Relaxed structures: NbMoAs2

Films of NbMoAs2 with (010) faces were cut to different thicknesses. Each has the bulk's composition, and bare surfaces. Indices refer to the conventional cell of the ordered crystal (P21/m). The in-plane lattice was held at the bulk's, and all atoms relaxed.

The (010) surface of NbMoAs2 (P21/m), 3.5 Å film, relaxed in PBE (VASP):
8
Lattice="6.5291 -0.0001 0 -0.0713 6.1238 0 0 0 14.7279" pbc="T T F"
As 3.249 1.456 6.112
As 6.474 4.671 6.11
Mo 4.896 0 7.343
Nb 1.595 3.061 7.334
Mo 1.633 0 7.385
Nb 4.863 3.062 7.394
As -0.016 1.453 8.618
As 3.208 4.668 8.616

The (010) surface of NbMoAs2 (P21/m), 5.2 Å film, relaxed in PBE (VASP):
12
Lattice="6.5291 -0.0001 0 -0.0713 6.1238 0 0 0 16.4558" pbc="T T F"
As 2.912 1.141 6.328
As 0.368 4.383 6.39
Nb 4.499 3.125 6.766
Mo 5.181 6.115 7.046
As 6.217 2.028 8.228
Nb 2.113 2.792 8.228
As 3.348 4.934 8.228
Mo 1.114 6.064 8.228
Mo 5.181 6.115 9.409
Nb 4.499 3.125 9.69
As 2.912 1.141 10.128
As 0.368 4.383 10.065

The (010) surface of NbMoAs2 (P21/m), 6.9 Å film, relaxed in PBE (VASP):
16
Lattice="6.5291 -0.0001 0 -0.0713 6.1238 0 0 0 18.1838" pbc="T T F"
As 2.943 1.067 6.444
As 0.372 4.376 6.402
Nb 4.492 3.089 6.819
Mo 5.196 6.119 6.882
Nb 1.996 2.941 8.115
Mo 1.142 6.083 8.234
As 6.061 1.84 8.307
As 3.549 4.978 8.273
Mo 5.316 0.041 9.949
As 2.909 1.145 9.91
As 0.397 4.284 9.877
Nb 4.461 3.183 10.069
Mo 1.262 0.005 11.302
Nb 1.966 3.034 11.364
As 3.515 5.056 11.74
As 6.086 1.748 11.782
